Relaxed structures: Co4B3

Biaxial strain was applied to Co4B3 in the (100) plane. Positive strain is tensile. The atoms and the rest of the lattice relaxed, so that the only stress is the imposed one.

Co4B3 (C2/c), -1.5% biaxial strain in the (100) plane, spin-polarized, relaxed in PBE:
{"group": "C2/c", "cell": {"a": 6.375, "b": 4.831, "c": 7.541, "beta": 101.01}, "sites": [["B", "4e", 0, 0.0717, 0.75], ["B", "8f", 0.2348, 0.0775, 0.9418], ["Co", "8f", 0.0405, 0.2443, 0.4815], ["Co", "8f", 0.202, 0.4303, 0.787]]}

Co4B3 (C2/c), +1.5% biaxial strain in the (100) plane, spin-polarized, relaxed in PBE:
{"group": "C2/c", "cell": {"a": 6.227, "b": 4.978, "c": 7.77, "beta": 100.67}, "sites": [["B", "4e", 0, 0.0865, 0.75], ["B", "8f", 0.2363, 0.0763, 0.9392], ["Co", "8f", 0.0445, 0.2451, 0.4927], ["Co", "8f", 0.2077, 0.4307, 0.7912]]}

Co4B3 (C2/c), +3% biaxial strain in the (100) plane, spin-polarized, relaxed in PBE:
{"group": "C2/c", "cell": {"a": 6.16, "b": 5.052, "c": 7.885, "beta": 100.62}, "sites": [["B", "4e", 0, 0.0941, 0.75], ["B", "8f", 0.2367, 0.0745, 0.9377], ["Co", "8f", 0.0455, 0.2461, 0.4975], ["Co", "8f", 0.2101, 0.4301, 0.793]]}

Co4B3 (C2/c), +3% biaxial strain in the (100) plane, other dimensions held, spin-polarized, relaxed in PBE:
{"group": "C2/c", "cell": {"a": 6.303, "b": 5.052, "c": 7.885, "beta": 101.12}, "sites": [["B", "4e", 0, 0.094, 0.75], ["B", "8f", 0.2355, 0.0756, 0.9387], ["Co", "8f", 0.0447, 0.2461, 0.4971], ["Co", "8f", 0.2107, 0.4315, 0.7919]]}
